Computed properties of Ca2Ag3 (P-3m1)

Ca2Ag3 was modelled from Ca2Cu3 (P-3m1) by replacing Cu by Ag.

Our DFT code relaxed the cell in r2SCAN, with our DFT code's soft PAW datasets, plane waves to 500 eV, Gaussian smearing of 0.1 eV. A copy was also relaxed with the hybrid HSE06 (our DFT code).

Computing times, on virtual CPUs of a shared AMD EPYC server
Method | k-points | One run
r2SCAN (our DFT code) | 10×10×4 | 41 s on 1 CPU
r2SCAN+SOC (our DFT code) | 10×10×4 | 45 s on 2 CPUs
HSE06 (our DFT code) | 8×8×3 | 38 s on 4 CPUs
HISS (our DFT code) | 8×8×3 | 36 s on 4 CPUs
One run is the wall time to compute the 5-atom cell from scratch, at fixed geometry with those k-points, plus any analysis of its bands, orbitals and charges, which differs between methods.

The cell's proportions changed by 35% as it relaxed. The plasma energy is the unscreened one, from the bands' slopes on the Fermi surface, which was sampled on a fine grid of its own, and not on the k-mesh. It is not the plasmon's energy, which is shifted by transitions between bands. Among metals that have been measured, Drude fits to optical data mostly come within 10% of such values for simple and noble metals. They are up to about 40% lower for transition metals and their compounds, and lower still for strongly correlated ones. The mean over directions is a root mean square. The product ρλ of resistivity and mean free path follows from the Fermi surface alone, which was sampled on a fine grid of its own, and not on the k-mesh. It assumes one mean free path λ for all electrons, and gives neither ρ nor λ by itself. The smaller it is, the less resistivity a thin film's or wire's surfaces add. As a guide to real films it is rough: among metals that have been measured, fits to resistivity against thickness match it for some, and are larger for most, at times tenfold. The mean over directions is a harmonic one. HSE06 tends to make a metal's bands too wide and its moments too large, so a GGA is often nearer to measurement.

The crystal is trigonal, P-3m1 (No. 164), with a = 4.762 Å, c = 6.657 Å. Its sites are Ca 2d (1/3, 2/3, 0.314); Ag 1a (0, 0, 0), 2d (2/3, 1/3, 0.143).

Property | r2SCAN | HSE06
Formation energy (eV/atom) | −0.133 | −0.119
Volume per atom (Å³) | 26.15 | 27.24
Drude plasma energy (mean over directions), in eV | 4.66 | n/a
Resistivity times mean free path, ρλ (mean over directions), in 10⁻¹⁶ Ω m² | 16.0 | n/a

It has no band gap in r2SCAN, and the states at the Fermi level are mainly Ca s, Ag s and Ca d. It has none in HSE06 or HISS either. MS1 in the program VASP has no result, as it relaxes the crystal to another structure.

At 0 K, PBEsol in our DFT code finds an imaginary vibration in a supercell of 90 atoms, which may only come from too few k-points.